Ta2PtPd (Cmmm)

Ta2PtPd was derived from Ti2PtPd (Cmmm) by replacing Ti by Ta.

We optimised the atoms and lattice with plane-wave r2SCAN in our DFT code, keeping the symmetry. For comparison we relaxed it with PBEsol (our DFT code).

Computing times, on virtual CPUs of a shared AMD EPYC server
Method | k-points | One run
r2SCAN (our DFT code) | 8×8×13 | 50 s on 1 CPU
PBEsol (our DFT code) | 8×8×13 | 34 s on 1 CPU
TM (VASP) | 8×8×13 | not given
r2SCAN+rVV10 (VASP) | 8×8×13 | not given
HSE06 (our DFT code) | 7×7×11 | 44 s on 4 CPUs
HISS (our DFT code) | 7×7×11 | 43 s on 4 CPUs
One run is the wall time to compute the 4-atom cell from scratch, at fixed geometry with those k-points, plus any analysis of its bands, orbitals and charges, which differs between methods.

The plasma energy is the unscreened one, from the bands' slopes on the Fermi surface, which was sampled on a fine grid of its own, and not on the k-mesh. It is not the plasmon's energy, which is shifted by transitions between bands. Among metals that have been measured, Drude fits to optical data mostly come within 10% of such values for simple and noble metals. They are up to about 40% lower for transition metals and their compounds, and lower still for strongly correlated ones. The mean over directions is a root mean square. Spin-orbit coupling can matter with Pt and Ta: in tests on metals with 5d elements, it lowered the plasma energy by 5% typically and 17% at most. The resistivity is only the part that phonons cause in a perfect, ordered crystal, by the Boltzmann equation with harmonic phonons and no thermal expansion. In tests, half of 74 compounds measured 1.1 to 2 times r2SCAN's value, or 1.2 to 2.1 times PBEsol's, in part from their defects. A quarter measured more, carbides often several times as much, and a few about a third less than was computed. Spin-orbit coupling is left out, and can matter with Pt or Ta: in tests with Ta, W, Re, Ir and Pt, leaving it out put the resistivity 4 to 36% low. The mean over directions is the inverse of the mean conductivity, and is near a polycrystal's value.

{"space_group": "Cmmm (No. 65)", "abc_angstrom": [5.614, 8.195, 2.797], "angles": [90, 90, 90], "sites": [["Ta", "4e", 0.25, 0.25, 0], ["Pd", "2c", 0, 0.5, 0.5], ["Pt", "2d", 0, 0, 0.5]]}

Property | Method and value
Formation energy (eV/atom) | r2SCAN gives −0.491, PBEsol gives −0.502
Volume per atom (Å³) | r2SCAN gives 16.09, PBEsol gives 15.82
Resistivity from phonons at 300 K (mean over directions), in μΩ cm | r2SCAN gives 13.5, PBEsol gives 12.4
Drude plasma energy (mean over directions), in eV | r2SCAN gives 6.24, PBEsol gives 6.26

It has no band gap in r2SCAN. It has none in HSE06 or HISS either. The force field EAM has no result, as it relaxes the crystal to another structure.

At 0 K, r2SCAN finds no imaginary vibration in a supercell of 180 atoms.